Relaxed structures from a DFT study of Na on B's site in BN (F-43m)

They can include metastable forms, forms that only their symmetry keeps from distorting, and reference structures, such as a clean host or a free molecule. Many lattices were held, and may come from another functional.

A supercell with the defect (31 B, 32 N and 1 Na atoms, charge +1, net moment 3 μB), relaxed in r2SCAN:
64
Lattice="0 7.2267 0 -7.2267 0 0 0 0 7.2267" pbc="T T T"
B -5.389 1.838 0.005
B -1.839 5.389 0.005
Na -7.223 7.221 0.009
N -2.709 0.901 0.899
N -4.491 2.736 0.91
N -0.901 2.708 0.899
N -6.326 4.519 0.899
N -2.736 4.491 0.91
N -4.519 6.326 0.899
N -6.126 1.102 1.098
N -1.102 6.125 1.099
B -5.389 0.008 1.836
B -7.219 1.838 1.836
B -3.603 1.813 1.811
B -5.414 3.624 1.811
B -1.813 3.603 1.811
B -3.624 5.414 1.811
B -0.008 5.388 1.836
B -1.839 7.219 1.836
N -4.491 0.912 2.734
N -0.901 0.901 2.706
N -6.315 2.736 2.734
N -2.71 2.71 2.708
N -4.517 4.517 2.708
N -0.912 4.491 2.734
N -6.326 6.326 2.706
N -2.736 6.315 2.734
B -3.613 0 3.612
B 0 0 3.611
B -5.414 1.813 3.622
B -1.813 1.813 3.602
B -3.613 3.613 3.612
B 0 3.613 3.612
B -5.414 5.414 3.601
B -1.813 5.414 3.622
N -6.326 0.901 4.516
N -2.735 0.911 4.49
N -4.517 2.71 4.515
N -0.911 2.735 4.49
N -6.315 4.491 4.489
N -2.71 4.516 4.515
N -4.492 6.315 4.489
N -0.901 6.325 4.516
B -1.836 0.007 5.389
B -3.623 1.813 5.412
B -0.007 1.836 5.389
B -5.414 3.603 5.412
B -1.813 3.623 5.412
B -7.22 5.39 5.387
B -3.604 5.414 5.412
B -5.39 7.22 5.387
N -1.095 1.095 6.13
N -6.129 6.129 6.125
N -4.518 0.901 6.324
N -6.326 2.709 6.324
N -2.735 2.735 6.314
N -4.492 4.491 6.313
N -0.901 4.518 6.324
N -2.709 6.325 6.324
B -3.614 0 7.225
B -1.836 1.836 7.217
B -3.613 3.613 7.224
B 0 3.613 7.225
B -5.39 5.389 7.217

A supercell with the defect (107 B, 108 N and 1 Na atoms, charge +1, net moment 3 μB), relaxed in r2SCAN:
216
Lattice="0 10.84 0 -10.84 0 0 0 0 10.84" pbc="T T T"
B -7.221 0.001 -0.001
B -3.619 0 0
B -8.997 1.843 0.01
B -5.42 1.81 0
B -3.629 3.63 0.002
B 0.001 3.619 -0.001
B -9.03 5.42 0
B -5.42 5.42 0
B -1.809 5.42 -0.001
B -7.21 7.211 0.002
B 0 7.221 0
B -5.42 9.031 -0.001
B -1.85 8.99 0.005
Na -0.019 10.821 0.022
N -6.321 0.905 0.905
N -2.71 0.9 0.901
N -8.094 2.746 0.912
N -4.518 2.713 0.905
N -0.9 2.711 0.901
N -9.934 4.519 0.905
N -6.316 4.524 0.905
N -2.713 4.519 0.905
N -8.127 6.322 0.905
N -4.523 6.317 0.905
N -0.905 6.321 0.905
N -9.94 8.13 0.901
N -6.321 8.127 0.905
N -2.747 8.093 0.914
N -8.129 9.94 0.901
N -4.519 9.935 0.905
N -9.74 1.1 1.097
N -1.117 9.723 1.117
B -8.997 0.012 1.84
B -5.42 0.001 1.809
B -10.828 1.843 1.84
B -7.207 1.818 1.816
B -3.617 1.811 1.81
B -9.022 3.633 1.816
B -5.417 3.618 1.81
B -1.81 3.617 1.81
B -7.222 5.423 1.81
B -3.618 5.417 1.81
B 0.001 5.42 1.809
B -9.029 7.223 1.81
B -5.423 7.222 1.81
B -1.818 7.204 1.818
B -7.223 9.03 1.81
B -3.636 9.022 1.818
B -0.005 8.99 1.849
B -1.85 10.835 1.849
N -8.095 0.913 2.745
N -4.519 0.905 2.713
N -0.901 0.9 2.71
N -9.927 2.745 2.745
N -6.315 2.717 2.716
N -2.71 2.711 2.71
N -8.123 4.525 2.716
N -4.517 4.517 2.712
N -0.905 4.519 2.713
N -9.935 6.321 2.713
N -6.323 6.323 2.712
N -2.716 6.315 2.716
N -8.129 8.13 2.71
N -4.525 8.124 2.716
N -0.914 8.093 2.747
N -9.94 9.939 2.71
N -6.321 9.935 2.713
N -2.747 9.926 2.747
B -3.631 0.004 3.631
B 0 0 3.619
B -9.023 1.817 3.632
B -5.417 1.811 3.617
B -1.81 1.811 3.617
B -7.222 3.618 3.618
B -3.615 3.615 3.615
B -0.002 3.63 3.629
B -9.029 5.423 3.617
B -5.42 5.42 3.615
B -1.81 5.417 3.618
B -10.836 7.209 3.631
B -7.225 7.225 3.615
B -3.618 7.222 3.618
B -9.029 9.03 3.617
B -5.423 9.03 3.618
B -1.818 9.022 3.636
B -7.21 10.838 3.629
N -9.935 0.905 4.518
N -6.317 0.906 4.523
N -2.713 0.905 4.519
N -8.124 2.716 4.524
N -4.517 2.713 4.517
N -0.905 2.713 4.518
N -9.934 4.523 4.523
N -6.322 4.518 4.518
N -2.712 4.517 4.517
N -8.127 6.323 4.517
N -4.518 6.322 4.518
N -0.905 6.317 4.523
N -9.935 8.127 4.519
N -6.323 8.128 4.517
N -2.716 8.124 4.525
N -8.127 9.935 4.518
N -4.523 9.935 4.523
N -0.905 9.935 4.519
B -9.03 0 5.42
B -5.42 0 5.42
B -1.809 0.001 5.42
B -7.222 1.81 5.423
B -3.617 1.811 5.417
B 0 1.81 5.42
B -9.03 3.618 5.423
B -5.42 3.615 5.42
B -1.81 3.618 5.417
B -7.225 5.42 5.42
B -3.615 5.42 5.42
B 0 5.42 5.42
B -9.029 7.223 5.417
B -5.42 7.225 5.42
B -1.81 7.222 5.423
B -7.222 9.03 5.417
B -3.618 9.03 5.423
B 0.001 9.031 5.42
N -8.127 0.905 6.321
N -4.523 0.906 6.317
N -0.905 0.905 6.321
N -9.935 2.713 6.321
N -6.323 2.712 6.323
N -2.716 2.716 6.316
N -8.128 4.517 6.323
N -4.518 4.518 6.322
N -0.905 4.524 6.316
N -9.934 6.317 6.317
N -6.322 6.322 6.322
N -2.712 6.323 6.323
N -8.123 8.124 6.316
N -4.517 8.128 6.323
N -0.905 8.127 6.321
N -9.935 9.935 6.321
N -6.316 9.935 6.316
N -2.713 9.935 6.321
B -7.21 0.002 7.21
B 0.001 0.001 7.221
B -9.03 1.81 7.223
B -5.422 1.81 7.222
B -1.816 1.818 7.207
B -10.838 3.63 7.21
B -7.225 3.615 7.225
B -3.618 3.618 7.222
B -9.03 5.418 7.222
B -5.42 5.42 7.225
B -1.81 5.423 7.222
B -7.222 7.222 7.222
B -3.615 7.225 7.225
B -0.002 7.211 7.21
B -9.022 9.024 7.207
B -5.417 9.03 7.222
B -1.81 9.03 7.223
B -3.629 10.838 7.21
N -9.939 0.901 8.128
N -6.321 0.905 8.127
N -2.745 0.913 8.095
N -8.129 2.711 8.129
N -4.524 2.716 8.124
N -0.912 2.746 8.094
N -9.935 4.519 8.127
N -6.323 4.517 8.128
N -2.716 4.524 8.124
N -8.124 6.316 8.124
N -4.517 6.323 8.127
N -0.905 6.322 8.127
N -9.927 8.095 8.095
N -6.316 8.124 8.124
N -2.71 8.13 8.129
N -8.094 9.928 8.094
N -4.518 9.935 8.127
N -0.901 9.939 8.129
B -5.42 0 9.03
B -1.84 0.012 8.997
B -7.223 1.81 9.03
B -3.632 1.817 9.023
B -0.01 1.842 8.998
B -9.03 3.617 9.03
B -5.422 3.618 9.03
B -1.816 3.633 9.022
B -7.222 5.418 9.03
B -3.617 5.423 9.029
B 0 5.42 9.03
B -9.023 7.208 9.023
B -5.417 7.223 9.029
B -1.81 7.223 9.029
B -10.828 9 8.997
B -7.207 9.024 9.022
B -3.617 9.03 9.029
B -8.998 10.83 8.998
N -1.096 1.099 9.741
N -9.741 9.744 9.741
N -8.128 0.901 9.939
N -4.518 0.905 9.935
N -9.938 2.712 9.939
N -6.321 2.713 9.935
N -2.745 2.745 9.927
N -8.127 4.519 9.935
N -4.523 4.523 9.934
N -0.905 4.519 9.935
N -9.935 6.322 9.935
N -6.317 6.317 9.934
N -2.713 6.321 9.935
N -8.095 8.095 9.927
N -4.519 8.127 9.935
N -0.901 8.13 9.94
N -6.321 9.935 9.935
N -2.71 9.939 9.94
B -1.84 1.843 10.828
B -7.21 3.63 10.838
B -3.631 7.209 10.836
B -8.997 9 10.828

A supercell with the defect (31 B, 32 N and 1 Na atoms, charge +1, net moment 3 μB), relaxed in HSE06 with r2SCAN's correction to the forces for the k-mesh:
64
Lattice="0 7.1949 0 -7.1949 0 0 0 0 7.1949" pbc="T T T"
Na -7.19 0.002 0.004
B -5.361 1.834 0.004
B -1.832 5.363 0.005
N -2.698 0.896 0.898
N -4.472 2.722 0.907
N -0.898 2.695 0.898
N -6.299 4.497 0.898
N -2.724 4.471 0.907
N -4.5 6.297 0.898
N -6.097 1.098 1.099
N -1.098 6.097 1.097
B -5.361 0.006 1.832
B -7.189 1.834 1.832
B -3.587 1.806 1.804
B -5.389 3.608 1.804
B -1.804 3.589 1.804
B -3.606 5.391 1.804
B -0.006 5.363 1.831
B -1.832 7.189 1.831
N -4.473 0.906 2.724
N -0.898 0.896 2.697
N -6.289 2.722 2.724
N -2.699 2.697 2.699
N -4.498 4.496 2.699
N -0.908 4.471 2.724
N -6.299 6.297 2.697
N -2.724 6.287 2.724
B -7.194 0.001 3.596
B -3.596 0.001 3.597
B -5.389 1.806 3.606
B -1.804 1.806 3.587
B -3.596 3.598 3.596
B 0 3.598 3.597
B -5.389 5.391 3.587
B -1.804 5.391 3.606
N -6.299 0.896 4.499
N -2.724 0.906 4.473
N -4.498 2.697 4.498
N -0.907 2.722 4.473
N -6.289 4.471 4.473
N -2.699 4.496 4.498
N -4.473 6.287 4.473
N -0.898 6.296 4.499
B -1.831 0.006 5.362
B -3.606 1.806 5.389
B -0.005 1.833 5.362
B -5.389 3.589 5.389
B -1.804 3.607 5.389
B -7.189 5.364 5.362
B -3.587 5.391 5.389
B -5.362 7.19 5.361
N -1.096 1.094 6.101
N -6.1 6.098 6.099
N -4.499 0.896 6.299
N -6.299 2.695 6.299
N -2.724 2.722 6.289
N -4.473 4.471 6.289
N -0.898 4.497 6.299
N -2.698 6.296 6.299
B -3.597 0.001 7.194
B -1.831 1.832 7.189
B -7.194 3.598 7.194
B -3.596 3.598 7.194
B -5.362 5.364 7.188

A supercell with the defect (31 B, 32 N and 1 Na atoms, charge +1, net moment 3 μB), relaxed in PBEsol with r2SCAN's correction to the forces for the k-mesh:
64
Lattice="0 7.2134 0 -7.2134 0 0 0 0 7.2134" pbc="T T T"
B -3.606 0 0
B -5.378 1.835 0.008
B -3.605 3.608 0
B 0 3.607 0
B -1.827 5.386 0.009
N -2.706 0.898 0.901
N -4.483 2.73 0.912
N -0.901 2.702 0.901
N -6.315 4.507 0.901
N -2.732 4.481 0.913
N -4.512 6.313 0.901
N -6.112 1.101 1.107
N -1.093 6.121 1.092
B -5.379 0.007 1.835
B -7.206 1.834 1.835
B -3.596 1.81 1.809
B -5.404 3.617 1.809
B -1.808 3.599 1.808
B -3.614 5.405 1.808
B -0.009 5.386 1.827
B -1.827 7.204 1.827
N -4.483 0.909 2.734
N -0.901 0.898 2.706
N -6.304 2.73 2.734
N -2.706 2.704 2.707
N -4.509 4.507 2.707
N -0.913 4.481 2.732
N -6.315 6.312 2.706
N -2.732 6.301 2.732
B -3.605 0 3.605
B 0 0 3.606
B -5.404 1.81 3.617
B -1.809 1.809 3.596
B -3.606 3.607 3.606
B 0 3.608 3.605
B -5.404 5.405 3.596
B -1.808 5.405 3.614
N -6.316 0.897 4.512
N -2.733 0.909 4.484
N -4.51 2.704 4.51
N -0.912 2.73 4.483
N -6.304 4.48 4.483
N -2.707 4.507 4.509
N -4.483 6.301 4.483
N -0.901 6.312 4.511
B -1.834 0.007 5.38
B -3.616 1.809 5.404
B -0.008 1.834 5.379
B -5.404 3.597 5.404
B -1.809 3.617 5.404
B -7.207 5.379 5.38
B -3.596 5.405 5.404
B -5.379 7.205 5.379
N -1.105 1.099 6.114
N -6.114 6.107 6.113
N -4.512 0.897 6.316
N -6.316 2.701 6.316
N -2.733 2.73 6.304
N -4.483 4.48 6.304
N -0.901 4.507 6.315
N -2.706 6.312 6.315
Na -7.197 0.015 7.202
B -1.835 1.834 7.207
B -5.38 5.379 7.206
